Relaxed structures: PtCdPb

The Cd and Pb atoms of PtCdPb were arranged in different patterns on the sites that they share. All patterns used one cell of 12 atoms with 8 of these sites, and the atoms and the lattice relaxed.

PtCdPb (F-43m), relaxed in PBE (VASP):
{"group": "F-43m", "cell": {"a": 6.631}, "sites": [["Cd", "4d", 0.25, 0.25, 0.75], ["Pb", "4c", 0.25, 0.25, 0.25], ["Pt", "4a", 0, 0, 0]]}

PtCdPb (P4/nmm), relaxed in PBE (VASP):
{"group": "P4/nmm", "origin": 2, "cell": {"a": 4.728, "c": 6.551}, "sites": [["Cd", "2a", 0.25, 0.75, 0], ["Pb", "2b", 0.25, 0.75, 0.5], ["Pt", "2c", 0.25, 0.25, 0.2451]]}
